Relaxed structures from a DFT study of Si on P's site in AlP (F-43m)

They can include metastable forms and reference structures, such as a clean host or a free molecule. Learned potentials proposed many of the starting structures, and made any amorphous part.

A periodic cell (Al27P26Si, net moment 1 μB), relaxed in DD-RSH-CAM:
54
Lattice="-8.2175 0 8.2175 0 8.2175 8.2175 -8.2175 8.2175 0" pbc="T T T"
Al -2.734 5.474 2.74
Al -5.439 8.174 2.774
P -4.107 4.104 4.108
P -6.843 6.823 4.124
P -9.557 9.594 4.082
Al -2.736 2.745 5.476
Al -10.95 5.484 5.475
Al -5.474 5.473 5.481
Al -0.001 5.474 5.474
Al -8.197 8.218 5.472
Al -2.736 8.216 5.478
P -6.874 4.135 6.832
P -4.106 6.845 6.846
P -9.592 6.875 6.836
P -6.84 9.594 6.845
P -9.586 12.32 6.848
P -12.349 9.587 6.872
Al -5.477 2.843 8.21
Al -8.223 5.511 8.21
Al -2.741 5.473 8.213
Al -10.956 8.216 8.234
Al -5.47 8.22 8.212
Al -0.025 8.175 8.172
Al -8.21 10.955 8.218
P -9.598 4.138 9.563
P -12.306 6.824 9.588
P -6.845 6.865 9.586
Si -15.072 9.507 9.595
P -9.584 9.594 9.589
P -4.104 9.594 9.582
P -12.314 12.349 9.613
P -6.843 12.329 9.583
P -9.598 15.042 9.581
Al -8.2 2.847 10.949
Al -2.727 8.22 10.937
Al -5.467 5.512 10.965
Al -8.219 8.22 10.96
Al -10.954 10.947 10.969
Al -5.476 10.955 10.951
Al -8.213 13.691 10.955
P -9.585 6.846 12.326
P -12.309 9.578 12.341
P -6.847 9.594 12.323
P -9.586 12.331 12.325
P -15.036 12.358 12.343
P -12.31 15.093 12.332
Al -5.491 8.215 13.695
Al -8.228 10.948 13.693
Al -13.678 10.951 13.694
P -9.598 9.579 15.048
P -15.062 15.038 15.043
P -12.314 12.331 15.059
Al -10.949 10.95 16.423
Al -13.688 13.69 16.43

A periodic cell (Al27P26Si, charge +1, net moment 2 μB), relaxed in DD-RSH-CAM:
54
Lattice="-8.2175 0 8.2175 0 8.2175 8.2175 -8.2175 8.2175 0" pbc="T T T"
Al -5.481 5.485 0.015
Al -8.199 5.484 2.734
Al -0.106 2.836 2.825
Al -2.737 5.476 2.751
Al -5.37 8.186 2.854
P -4.107 4.104 4.106
P -6.84 6.839 4.126
P -9.595 9.544 4.122
Al -2.736 2.76 5.478
Al -10.954 5.48 5.477
Al -5.463 5.475 5.478
Al -0.009 5.476 5.48
Al -8.194 8.204 5.503
Al -2.735 8.194 5.479
Al -5.465 10.95 5.505
P -6.875 4.123 6.823
P -9.588 6.848 6.846
P -12.312 9.545 6.835
P -4.108 6.844 6.853
P -6.842 9.59 6.856
P -9.578 12.32 6.853
Al -5.398 2.835 8.102
Al -8.214 5.494 8.217
Al -2.733 5.476 8.203
Al -10.932 8.206 8.238
Al -5.476 8.213 8.219
Al -8.206 10.953 8.226
Al -2.768 10.958 8.207
P -9.604 4.12 9.557
P -12.311 6.843 9.592
P -6.846 6.851 9.585
Si -15.035 9.505 9.612
P -9.576 9.59 9.59
P -4.115 9.591 9.582
P -12.317 12.324 9.609
P -6.844 12.332 9.587
P -9.585 15.071 9.59
Al -2.762 8.21 10.941
Al -5.481 5.49 10.951
Al -8.213 8.213 10.955
Al -10.929 10.95 10.966
Al -5.48 10.956 10.951
P -9.578 6.843 12.323
P -6.849 9.592 12.315
P -15.039 12.326 12.336
P -9.582 12.352 12.314
P -12.325 15.062 12.322
P -12.277 9.613 12.374
Al -5.491 8.209 13.667
Al -8.225 10.959 13.662
P -9.633 9.625 15.016
P -12.333 12.353 15.068
P -15.058 15.069 15.06
Al -8.325 8.209 16.316
